Relaxed structures: ScAlN2

Biaxial strain was applied to ScAlN2 in the (0001) plane. Positive strain is tensile. The atoms and the rest of the lattice relaxed, so that the only stress is the imposed one.

ScAlN2 (P3m1), relaxed in AM05 (VASP):
{"group": "P3m1", "cell": {"a": 3.327, "c": 5.123}, "sites": [["Al", "1a", 0, 0, 0.4996], ["N", "1a", 0, 0, 0.8671], ["N", "1c", "2/3", "1/3", 0.4063], ["Sc", "1c", "2/3", "1/3", 0.9869]]}

ScAlN2 (P3m1), relaxed in PW91 (SIESTA):
{"group": "P3m1", "cell": {"a": 3.346, "c": 5.204}, "sites": [["Al", "1a", 0, 0, 0.501], ["N", "1a", 0, 0, 0.8663], ["N", "1c", "2/3", "1/3", 0.4038], ["Sc", "1c", "2/3", "1/3", 0.9888]]}

ScAlN2 (P3m1), +0.8% biaxial strain in the (0001) plane, relaxed in PBEsol (Quantum ESPRESSO):
{"group": "P3m1", "cell": {"a": 3.352, "c": 5.035}, "sites": [["Al", "1a", 0, 0, 0.4971], ["N", "1a", 0, 0, 0.8715], ["N", "1c", "2/3", "1/3", 0.4089], ["Sc", "1c", "2/3", "1/3", 0.9825]]}

ScAlN2 (P3m1), +0.8% biaxial strain in the (0001) plane, relaxed in PW91 (SIESTA):
{"group": "P3m1", "cell": {"a": 3.373, "c": 5.15}, "sites": [["Al", "1a", 0, 0, 0.4997], ["N", "1a", 0, 0, 0.8688], ["N", "1c", "2/3", "1/3", 0.4055], ["Sc", "1c", "2/3", "1/3", 0.9859]]}

ScAlN2 (P3m1), +1.6% biaxial strain in the (0001) plane, relaxed in PBEsol (Quantum ESPRESSO):
{"group": "P3m1", "cell": {"a": 3.379, "c": 4.955}, "sites": [["Al", "1a", 0, 0, 0.4946], ["N", "1a", 0, 0, 0.8754], ["N", "1c", "2/3", "1/3", 0.412], ["Sc", "1c", "2/3", "1/3", 0.9781]]}

ScAlN2 (P3m1), +1.6% biaxial strain in the (0001) plane, relaxed in PW91 (SIESTA):
{"group": "P3m1", "cell": {"a": 3.4, "c": 5.089}, "sites": [["Al", "1a", 0, 0, 0.4981], ["N", "1a", 0, 0, 0.8717], ["N", "1c", "2/3", "1/3", 0.4077], ["Sc", "1c", "2/3", "1/3", 0.9825]]}

ScAlN2 (P3m1), +2.4% biaxial strain in the (0001) plane, relaxed in PBEsol (Quantum ESPRESSO):
{"group": "P3m1", "cell": {"a": 3.406, "c": 4.859}, "sites": [["Al", "1a", 0, 0, 0.491], ["N", "1a", 0, 0, 0.8803], ["N", "1c", "2/3", "1/3", 0.416], ["Sc", "1c", "2/3", "1/3", 0.9727]]}

ScAlN2 (P3m1), +2.4% biaxial strain in the (0001) plane, relaxed in AM05 (VASP):
{"group": "P3m1", "cell": {"a": 3.407, "c": 4.893}, "sites": [["Al", "1a", 0, 0, 0.4925], ["N", "1a", 0, 0, 0.8784], ["N", "1c", "2/3", "1/3", 0.4151], ["Sc", "1c", "2/3", "1/3", 0.9741]]}

ScAlN2 (P3m1), +2.4% biaxial strain in the (0001) plane, relaxed in PW91 (SIESTA):
{"group": "P3m1", "cell": {"a": 3.427, "c": 5.018}, "sites": [["Al", "1a", 0, 0, 0.496], ["N", "1a", 0, 0, 0.8751], ["N", "1c", "2/3", "1/3", 0.4103], ["Sc", "1c", "2/3", "1/3", 0.9786]]}

ScAlN2 (P3m1), +2.4% biaxial strain in the (0001) plane, other dimensions held, relaxed in PW91 (SIESTA):
{"group": "P3m1", "cell": {"a": 3.427, "c": 5.204}, "sites": [["Al", "1a", 0, 0, 0.5009], ["N", "1a", 0, 0, 0.8694], ["N", "1c", "2/3", "1/3", 0.4049], ["Sc", "1c", "2/3", "1/3", 0.9848]]}
